Relaxed structures: MgHg2ZnTe4

A uniaxial stress strained MgHg2ZnTe4 along [001]. Positive strain is tensile. The atoms and the rest of the lattice relaxed, so that the only stress is the imposed one.

MgHg2ZnTe4 (P-4m2), -1% uniaxial strain along [001], relaxed in HSE06:
{"group": "P-4m2", "cell": {"a": 4.567, "c": 12.726}, "sites": [["Hg", "2e", 0, 0, 0.2433], ["Mg", "1c", 0.5, 0.5, 0.5], ["Te", "2g", 0, 0.5, 0.1121], ["Te", "2g", 0, 0.5, 0.6252], ["Zn", "1b", 0.5, 0.5, 0]]}

MgHg2ZnTe4 (P-4m2), -1% uniaxial strain along [001], relaxed in PBEsol:
{"group": "P-4m2", "cell": {"a": 4.53, "c": 12.621}, "sites": [["Hg", "2e", 0, 0, 0.2417], ["Mg", "1c", 0.5, 0.5, 0.5], ["Te", "2g", 0, 0.5, 0.1104], ["Te", "2g", 0, 0.5, 0.6267], ["Zn", "1b", 0.5, 0.5, 0]]}

MgHg2ZnTe4 (P-4m2), -1% uniaxial strain along [001], relaxed in r2SCAN:
{"group": "P-4m2", "cell": {"a": 4.563, "c": 12.73}, "sites": [["Hg", "2e", 0, 0, 0.2424], ["Mg", "1c", 0.5, 0.5, 0.5], ["Te", "2g", 0, 0.5, 0.1106], ["Te", "2g", 0, 0.5, 0.6252], ["Zn", "1b", 0.5, 0.5, 0]]}

MgHg2ZnTe4 (P-4m2), -0.5% uniaxial strain along [001], relaxed in HSE06:
{"group": "P-4m2", "cell": {"a": 4.559, "c": 12.79}, "sites": [["Hg", "2e", 0, 0, 0.2432], ["Mg", "1c", 0.5, 0.5, 0.5], ["Te", "2g", 0, 0.5, 0.1121], ["Te", "2g", 0, 0.5, 0.6253], ["Zn", "1b", 0.5, 0.5, 0]]}

MgHg2ZnTe4 (P-4m2), -0.5% uniaxial strain along [001], relaxed in PBEsol:
{"group": "P-4m2", "cell": {"a": 4.521, "c": 12.685}, "sites": [["Hg", "2e", 0, 0, 0.2417], ["Mg", "1c", 0.5, 0.5, 0.5], ["Te", "2g", 0, 0.5, 0.1105], ["Te", "2g", 0, 0.5, 0.6268], ["Zn", "1b", 0.5, 0.5, 0]]}

MgHg2ZnTe4 (P-4m2), -0.5% uniaxial strain along [001], relaxed in r2SCAN:
{"group": "P-4m2", "cell": {"a": 4.554, "c": 12.794}, "sites": [["Hg", "2e", 0, 0, 0.2424], ["Mg", "1c", 0.5, 0.5, 0.5], ["Te", "2g", 0, 0.5, 0.1106], ["Te", "2g", 0, 0.5, 0.6253], ["Zn", "1b", 0.5, 0.5, 0]]}

MgHg2ZnTe4 (P-4m2), +0.5% uniaxial strain along [001], relaxed in HSE06:
{"group": "P-4m2", "cell": {"a": 4.541, "c": 12.919}, "sites": [["Hg", "2e", 0, 0, 0.2432], ["Mg", "1c", 0.5, 0.5, 0.5], ["Te", "2g", 0, 0.5, 0.1122], ["Te", "2g", 0, 0.5, 0.6255], ["Zn", "1b", 0.5, 0.5, 0]]}

MgHg2ZnTe4 (P-4m2), +0.5% uniaxial strain along [001], relaxed in PBEsol:
{"group": "P-4m2", "cell": {"a": 4.503, "c": 12.812}, "sites": [["Hg", "2e", 0, 0, 0.2417], ["Mg", "1c", 0.5, 0.5, 0.5], ["Te", "2g", 0, 0.5, 0.1106], ["Te", "2g", 0, 0.5, 0.6269], ["Zn", "1b", 0.5, 0.5, 0]]}

MgHg2ZnTe4 (P-4m2), +0.5% uniaxial strain along [001], relaxed in r2SCAN:
{"group": "P-4m2", "cell": {"a": 4.537, "c": 12.922}, "sites": [["Hg", "2e", 0, 0, 0.2424], ["Mg", "1c", 0.5, 0.5, 0.5], ["Te", "2g", 0, 0.5, 0.1107], ["Te", "2g", 0, 0.5, 0.6254], ["Zn", "1b", 0.5, 0.5, 0]]}

MgHg2ZnTe4 (P-4m2), +1% uniaxial strain along [001], relaxed in HSE06:
{"group": "P-4m2", "cell": {"a": 4.533, "c": 12.983}, "sites": [["Hg", "2e", 0, 0, 0.2432], ["Mg", "1c", 0.5, 0.5, 0.5], ["Te", "2g", 0, 0.5, 0.1123], ["Te", "2g", 0, 0.5, 0.6255], ["Zn", "1b", 0.5, 0.5, 0]]}

MgHg2ZnTe4 (P-4m2), +1% uniaxial strain along [001], relaxed in PBEsol:
{"group": "P-4m2", "cell": {"a": 4.494, "c": 12.876}, "sites": [["Hg", "2e", 0, 0, 0.2417], ["Mg", "1c", 0.5, 0.5, 0.5], ["Te", "2g", 0, 0.5, 0.1106], ["Te", "2g", 0, 0.5, 0.627], ["Zn", "1b", 0.5, 0.5, 0]]}

MgHg2ZnTe4 (P-4m2), +1% uniaxial strain along [001], relaxed in r2SCAN:
{"group": "P-4m2", "cell": {"a": 4.528, "c": 12.987}, "sites": [["Hg", "2e", 0, 0, 0.2424], ["Mg", "1c", 0.5, 0.5, 0.5], ["Te", "2g", 0, 0.5, 0.1108], ["Te", "2g", 0, 0.5, 0.6255], ["Zn", "1b", 0.5, 0.5, 0]]}

MgHg2ZnTe4 (P-4m2), +1% uniaxial strain along [001], other dimensions held, relaxed in HSE06:
{"group": "P-4m2", "cell": {"a": 4.55, "c": 12.983}, "sites": [["Hg", "2e", 0, 0, 0.2432], ["Mg", "1c", 0.5, 0.5, 0.5], ["Te", "2g", 0, 0.5, 0.1123], ["Te", "2g", 0, 0.5, 0.6256], ["Zn", "1b", 0.5, 0.5, 0]]}

MgHg2ZnTe4 (P-4m2), +1% uniaxial strain along [001], other dimensions held, relaxed in PBEsol:
{"group": "P-4m2", "cell": {"a": 4.512, "c": 12.876}, "sites": [["Hg", "2e", 0, 0, 0.2417], ["Mg", "1c", 0.5, 0.5, 0.5], ["Te", "2g", 0, 0.5, 0.1106], ["Te", "2g", 0, 0.5, 0.6271], ["Zn", "1b", 0.5, 0.5, 0]]}

MgHg2ZnTe4 (P-4m2), +1% uniaxial strain along [001], other dimensions held, relaxed in r2SCAN:
{"group": "P-4m2", "cell": {"a": 4.546, "c": 12.987}, "sites": [["Hg", "2e", 0, 0, 0.2424], ["Mg", "1c", 0.5, 0.5, 0.5], ["Te", "2g", 0, 0.5, 0.1108], ["Te", "2g", 0, 0.5, 0.6255], ["Zn", "1b", 0.5, 0.5, 0]]}
